Relaxed structures: Zr2CN

Superlattices of Zr2CN and Nb2CN were built with (001) interfaces. Each has n planes of Zr and then n of Nb, and n was varied. Each stands free: its atoms and lattice relaxed, so the two kinds of layer share one in-plane lattice. The two pure crystals are given unstrained, in the same structure.

ZrNbCN (P4mm), 4 + 4 superlattice, relaxed in PBEsol (Quantum ESPRESSO):
{"group": "P4mm", "cell": {"a": 3.19, "c": 18.072}, "sites": [["C", "1a", 0, 0, 0.0056], ["C", "1a", 0, 0, 0.4921], ["C", "1b", 0.5, 0.5, 0.1268], ["C", "1b", 0.5, 0.5, 0.6251], ["N", "1a", 0, 0, 0.2486], ["N", "1a", 0, 0, 0.753], ["N", "1b", 0.5, 0.5, 0.3696], ["N", "1b", 0.5, 0.5, 0.8789], ["Nb", "1a", 0, 0, 0.1264], ["Nb", "1a", 0, 0, 0.3718], ["Nb", "1b", 0.5, 0.5, 0.0071], ["Nb", "1b", 0.5, 0.5, 0.2469], ["Zr", "1a", 0, 0, 0.6222], ["Zr", "1a", 0, 0, 0.8814], ["Zr", "1b", 0.5, 0.5, 0.4942], ["Zr", "1b", 0.5, 0.5, 0.7503]]}

Nb2CN (P4/nmm), unstable to distortion according to a learned potential, relaxed in PBEsol (Quantum ESPRESSO):
{"group": "P4/nmm", "origin": 2, "cell": {"a": 3.115, "c": 8.866}, "sites": [["C", "2c", 0.25, 0.25, 0.1255], ["N", "2c", 0.25, 0.25, 0.6258], ["Nb", "2c", 0.25, 0.25, 0.373], ["Nb", "2c", 0.25, 0.25, 0.8773]]}
